Relaxed structures: MgZnO2

In MgZnO2, every Mg atom was replaced by Be or Ca. Each began in the structure of MgZnO2, and the atoms and the lattice relaxed within its symmetry.

MgZnO2 (C2/m), relaxed in PBEsol (VASP):
{"group": "C2/m", "cell": {"a": 5.198, "b": 8.995, "c": 5.205, "beta": 109.72}, "sites": [["Mg", "2a", 0, 0, 0], ["Mg", "4h", 0, 0.1686, 0.5], ["O", "4i", 0.2415, 0, 0.7493], ["O", "8j", 0.2468, 0.1667, 0.2533], ["Zn", "2d", 0, 0.5, 0.5], ["Zn", "4g", 0, 0.3352, 0]]}

MgZnO2 (C2/m), relaxed in LDA (CP2K):
{"group": "C2/m", "cell": {"a": 5.169, "b": 8.945, "c": 5.173, "beta": 109.67}, "sites": [["Mg", "2a", 0, 0, 0], ["Mg", "4h", 0, 0.1689, 0.5], ["O", "4i", 0.2436, 0, 0.7489], ["O", "8j", 0.2476, 0.1666, 0.2521], ["Zn", "2d", 0, 0.5, 0.5], ["Zn", "4g", 0, 0.3357, 0]]}

BeZnO2 (C2/m), unstable to distortion according to a learned potential, relaxed in PBEsol (VASP):
{"group": "C2/m", "cell": {"a": 5.141, "b": 10.745, "c": 4.467, "beta": 95.83}, "sites": [["Be", "2a", 0, 0, 0], ["Be", "4h", 0, 0.1041, 0.5], ["O", "4i", 0.1726, 0, 0.3123], ["O", "8j", 0.1945, 0.1494, 0.7792], ["Zn", "2d", 0, 0.5, 0.5], ["Zn", "4g", 0, 0.2794, 0]]}

CaZnO2 (C2/m), unstable to distortion according to a learned potential, relaxed in LDA (CP2K):
{"group": "C2/m", "cell": {"a": 5.367, "b": 9.831, "c": 5.376, "beta": 105.72}, "sites": [["Ca", "2a", 0, 0, 0], ["Ca", "4h", 0, 0.1706, 0.5], ["O", "4i", 0.231, 0.5, 0.2643], ["O", "8j", 0.229, 0.3352, 0.7653], ["Zn", "2d", 0, 0.5, 0.5], ["Zn", "4g", 0, 0.3424, 0]]}
